Relaxed structures: MgO

One point defect at a time was put into MgO: O vacancy; Mg vacancy. The perfect cell has 32 atoms. Its lattice was held, and the atoms relaxed.

A neutral O vacancy in MgO (P63/mmc), 32-atom cell, relaxed in PBE (VASP):
{"group": "P-6m2", "cell": {"a": 7.034, "c": 8.461}, "sites": [["Mg", "1c", "1/3", "2/3", 0], ["Mg", "1d", "1/3", "2/3", 0.5], ["Mg", "2g", 0, 0, 0.2563], ["Mg", "3j", 0.3317, 0.1659, 0], ["Mg", "3k", 0.3354, 0.1677, 0.5], ["Mg", "6n", 0.0008, 0.5004, 0.249], ["O", "1b", 0, 0, 0.5], ["O", "2h", "1/3", "2/3", 0.2502], ["O", "3j", 0.5006, 0.0012, 0], ["O", "3k", 0.5, 0, 0.5], ["O", "6n", 0.3324, 0.1662, 0.2502]]}

A neutral Mg vacancy in MgO (P63/mmc), 32-atom cell, spin-polarized, relaxed in PBE (VASP):
{"group": "P-6m2", "cell": {"a": 7.034, "c": 8.461}, "sites": [["Mg", "1b", 0, 0, 0.5], ["Mg", "2h", "1/3", "2/3", 0.2528], ["Mg", "3j", 0.0065, 0.5033, 0], ["Mg", "3k", 0.5012, 0.0023, 0.5], ["Mg", "6n", 0.3279, 0.164, 0.2422], ["O", "1c", "1/3", "2/3", 0], ["O", "1d", "1/3", "2/3", 0.5], ["O", "2g", 0, 0, 0.2586], ["O", "3j", 0.3583, 0.1792, 0], ["O", "3k", 0.3333, 0.1667, 0.5], ["O", "6n", 0.0018, 0.5009, 0.2508]]}
